Relaxed structures: CoPdNi10

One point defect at a time was put into CoPdNi10: Pd-on-Ni antisite (site 2 of 7); Co-on-Ni antisite (site 4 of 7). The perfect cell has 36 atoms. Its lattice was held, and the atoms relaxed.

CoPdNi10 (Imm2), spin-polarized, relaxed in r2SCAN:
{"group": "Imm2", "cell": {"a": 2.502, "b": 8.182, "c": 12.862}, "sites": [["Co", "2a", 0, 0, 0.8884], ["Ni", "2a", 0, 0, 0.2161], ["Ni", "2a", 0, 0, 0.5641], ["Ni", "2b", 0, 0.5, 0.226], ["Ni", "2b", 0, 0.5, 0.5544], ["Ni", "4d", 0, 0.2444, 0.7747], ["Ni", "4d", 0, 0.2503, 0.1101], ["Ni", "4d", 0, 0.2621, 0.4454], ["Pd", "2b", 0, 0.5, 0.8905]]}

CoPdNi10 (Imm2), spin-polarized, relaxed in PBEsol:
{"group": "Imm2", "cell": {"a": 2.495, "b": 8.117, "c": 12.821}, "sites": [["Co", "2a", 0, 0, 0.8882], ["Ni", "2a", 0, 0, 0.217], ["Ni", "2a", 0, 0, 0.5634], ["Ni", "2b", 0, 0.5, 0.2251], ["Ni", "2b", 0, 0.5, 0.5548], ["Ni", "4d", 0, 0.2451, 0.7751], ["Ni", "4d", 0, 0.2499, 0.1102], ["Ni", "4d", 0, 0.2613, 0.4451], ["Pd", "2b", 0, 0.5, 0.8907]]}

A neutral Pd-on-Ni antisite (site 2 of 7) in CoPdNi10 (Imm2), 36-atom cell, spin-polarized, relaxed in r2SCAN:
{"group": "Imm2", "cell": {"a": 7.506, "b": 8.182, "c": 12.862}, "sites": [["Co", "2a", 0, 0, 0.1117], ["Co", "4c", 0.1661, 0.5, 0.6121], ["Ni", "2a", 0, 0, 0.4344], ["Ni", "2b", 0, 0.5, 0.4468], ["Ni", "2b", 0, 0.5, 0.7747], ["Ni", "4c", 0.1607, 0.5, 0.2833], ["Ni", "4c", 0.1657, 0, 0.2739], ["Ni", "4c", 0.1676, 0.5, 0.9347], ["Ni", "4c", 0.1735, 0, 0.9495], ["Ni", "4d", 0, 0.2448, 0.225], ["Ni", "4d", 0, 0.2563, 0.8928], ["Ni", "4d", 0, 0.2624, 0.5547], ["Ni", "8e", 0.1666, 0.238, 0.0552], ["Ni", "8e", 0.1673, 0.2501, 0.3897], ["Ni", "8e", 0.1688, 0.259, 0.7244], ["Pd", "2a", 0, 0, 0.7848], ["Pd", "2b", 0, 0.5, 0.1082], ["Pd", "4c", 0.1678, 0, 0.6053]]}

A neutral Pd-on-Ni antisite (site 2 of 7) in CoPdNi10 (Imm2), 36-atom cell, spin-polarized, relaxed in PBEsol:
{"group": "Imm2", "cell": {"a": 7.486, "b": 8.117, "c": 12.821}, "sites": [["Co", "2a", 0, 0, 0.1122], ["Co", "4c", 0.1661, 0.5, 0.612], ["Ni", "2a", 0, 0, 0.435], ["Ni", "2b", 0, 0.5, 0.4457], ["Ni", "2b", 0, 0.5, 0.775], ["Ni", "4c", 0.1618, 0.5, 0.2825], ["Ni", "4c", 0.1659, 0, 0.2747], ["Ni", "4c", 0.1676, 0.5, 0.9357], ["Ni", "4c", 0.1712, 0, 0.9489], ["Ni", "4d", 0, 0.2451, 0.2249], ["Ni", "4d", 0, 0.2552, 0.8925], ["Ni", "4d", 0, 0.2616, 0.5548], ["Ni", "8e", 0.1665, 0.2387, 0.0555], ["Ni", "8e", 0.1669, 0.2504, 0.3898], ["Ni", "8e", 0.1687, 0.2581, 0.7239], ["Pd", "2a", 0, 0, 0.784], ["Pd", "2b", 0, 0.5, 0.1082], ["Pd", "4c", 0.1678, 0, 0.6055]]}

A neutral Co-on-Ni antisite (site 4 of 7) in CoPdNi10 (Imm2), 36-atom cell, spin-polarized, relaxed in r2SCAN:
{"group": "Imm2", "cell": {"a": 7.506, "b": 8.182, "c": 12.862}, "sites": [["Co", "2a", 0, 0, 0.4444], ["Co", "2b", 0, 0.5, 0.778], ["Co", "4c", 0.167, 0.5, 0.945], ["Ni", "2a", 0, 0, 0.117], ["Ni", "2a", 0, 0, 0.7687], ["Ni", "2b", 0, 0.5, 0.1072], ["Ni", "4c", 0.1659, 0.5, 0.6176], ["Ni", "4c", 0.1664, 0, 0.608], ["Ni", "4c", 0.1666, 0.5, 0.2695], ["Ni", "4c", 0.167, 0, 0.279], ["Ni", "4d", 0, 0.2441, 0.5583], ["Ni", "4d", 0, 0.2506, 0.2232], ["Ni", "4d", 0, 0.2623, 0.8887], ["Ni", "8e", 0.1662, 0.2514, 0.7231], ["Ni", "8e", 0.1663, 0.2555, 0.0585], ["Ni", "8e", 0.1665, 0.2381, 0.3879], ["Pd", "2b", 0, 0.5, 0.4424], ["Pd", "4c", 0.1666, 0, 0.9428]]}

A neutral Co-on-Ni antisite (site 4 of 7) in CoPdNi10 (Imm2), 36-atom cell, spin-polarized, relaxed in PBEsol:
{"group": "Imm2", "cell": {"a": 7.486, "b": 8.117, "c": 12.821}, "sites": [["Co", "2a", 0, 0, 0.7781], ["Co", "2b", 0, 0.5, 0.1114], ["Co", "4c", 0.1667, 0.5, 0.2784], ["Ni", "2a", 0, 0, 0.103], ["Ni", "2a", 0, 0, 0.4498], ["Ni", "2b", 0, 0.5, 0.4415], ["Ni", "4c", 0.1663, 0.5, 0.9498], ["Ni", "4c", 0.1664, 0, 0.9418], ["Ni", "4c", 0.1667, 0.5, 0.6034], ["Ni", "4c", 0.1679, 0, 0.6118], ["Ni", "4d", 0, 0.2449, 0.8914], ["Ni", "4d", 0, 0.2499, 0.5566], ["Ni", "4d", 0, 0.2619, 0.2217], ["Ni", "8e", 0.1664, 0.2513, 0.0565], ["Ni", "8e", 0.1666, 0.2388, 0.7215], ["Ni", "8e", 0.1667, 0.2548, 0.3916], ["Pd", "2b", 0, 0.5, 0.7759], ["Pd", "4c", 0.1665, 0, 0.2758]]}
